Relaxed structures: MgAu

Biaxial strain was applied to MgAu in the (111) plane. Positive strain is tensile. The atoms and the rest of the lattice relaxed, so that the only stress is the imposed one.

MgAu (Pm-3m), relaxed in revPBE+D3(BJ) (Quantum ESPRESSO):
{"group": "Pm-3m", "cell": {"a": 3.226}, "sites": [["Au", "1a", 0, 0, 0], ["Mg", "1b", 0.5, 0.5, 0.5]]}

MgAu (Pm-3m), -3% biaxial strain in the (111) plane, relaxed in PBE (VASP):
{"group": "R-3m", "cell": {"a": 4.531, "c": 5.854}, "sites": [["Au", "3a", 0, 0, 0], ["Mg", "3b", 0, 0, 0.5]]}

MgAu (Pm-3m), -3% biaxial strain in the (111) plane, relaxed in revPBE+D3(BJ) (Quantum ESPRESSO):
{"group": "R-3m", "cell": {"a": 4.425, "c": 5.702}, "sites": [["Au", "3a", 0, 0, 0], ["Mg", "3b", 0, 0, 0.5]]}

MgAu (Pm-3m), -1.5% biaxial strain in the (111) plane, relaxed in PBE (VASP):
{"group": "R-3m", "cell": {"a": 4.601, "c": 5.782}, "sites": [["Au", "3a", 0, 0, 0], ["Mg", "3b", 0, 0, 0.5]]}

MgAu (Pm-3m), -1.5% biaxial strain in the (111) plane, relaxed in revPBE+D3(BJ) (Quantum ESPRESSO):
{"group": "R-3m", "cell": {"a": 4.494, "c": 5.638}, "sites": [["Au", "3a", 0, 0, 0], ["Mg", "3b", 0, 0, 0.5]]}

MgAu (Pm-3m), +1.5% biaxial strain in the (111) plane, relaxed in PBE (VASP):
{"group": "R-3m", "cell": {"a": 4.742, "c": 5.669}, "sites": [["Au", "3a", 0, 0, 0], ["Mg", "3b", 0, 0, 0.5]]}

MgAu (Pm-3m), +3% biaxial strain in the (111) plane, relaxed in PBE (VASP):
{"group": "R-3m", "cell": {"a": 4.812, "c": 5.624}, "sites": [["Au", "3a", 0, 0, 0], ["Mg", "3b", 0, 0, 0.5]]}

MgAu (Pm-3m), +3% biaxial strain in the (111) plane, relaxed in revPBE+D3(BJ) (Quantum ESPRESSO):
{"group": "R-3m", "cell": {"a": 4.699, "c": 5.506}, "sites": [["Au", "3a", 0, 0, 0], ["Mg", "3b", 0, 0, 0.5]]}

MgAu (Pm-3m), +3% biaxial strain in the (111) plane, relaxed in r2SCAN (VASP):
{"group": "R-3m", "cell": {"a": 4.759, "c": 5.563}, "sites": [["Au", "3a", 0, 0, 0], ["Mg", "3b", 0, 0, 0.5]]}

MgAu (Pm-3m), +3% biaxial strain in the (111) plane, other dimensions held, relaxed in PBE (VASP):
{"group": "R-3m", "cell": {"a": 4.812, "c": 5.721}, "sites": [["Au", "3a", 0, 0, 0], ["Mg", "3b", 0, 0, 0.5]]}

MgAu (Pm-3m), +3% biaxial strain in the (111) plane, other dimensions held, relaxed in revPBE+D3(BJ) (Quantum ESPRESSO):
{"group": "R-3m", "cell": {"a": 4.699, "c": 5.587}, "sites": [["Au", "3a", 0, 0, 0], ["Mg", "3b", 0, 0, 0.5]]}
